Relaxed structures: URuSn

In URuSn, a fraction x of the Ru atoms was replaced by Rh. Every composition used one cell of 9 atoms with 3 of these sites, and the atoms and the lattice relaxed.

URuSn (P-62m), spin-polarized, relaxed in PBEsol:
{"group": "P-62m", "cell": {"a": 7.225, "c": 3.957}, "sites": [["Ru", "1b", 0, 0, 0.5], ["Ru", "2c", "1/3", "2/3", 0], ["Sn", "3f", 0, 0.7467, 0], ["U", "3g", 0, 0.4144, 0.5]]}

U3Ru2RhSn3 (P-6), spin-polarized, relaxed in r2SCAN (doubtful):
{"group": "P-6", "cell": {"a": 7.316, "c": 4.082}, "sites": [["Rh", "1a", 0, 0, 0], ["Ru", "1c", "1/3", "2/3", 0], ["Ru", "1f", "2/3", "1/3", 0.5], ["Sn", "3j", 0.4162, 0.3329, 0], ["U", "3k", 0.086, 0.3396, 0.5]]}

U3RuRh2Sn3 (P-6), spin-polarized, relaxed in r2SCAN:
{"group": "P-6", "cell": {"a": 7.392, "c": 4.024}, "sites": [["Rh", "1b", 0, 0, 0.5], ["Rh", "1c", "1/3", "2/3", 0], ["Ru", "1e", "2/3", "1/3", 0], ["Sn", "3j", 0.2493, 0.2486, 0], ["U", "3k", 0.4271, 0.0049, 0.5]]}
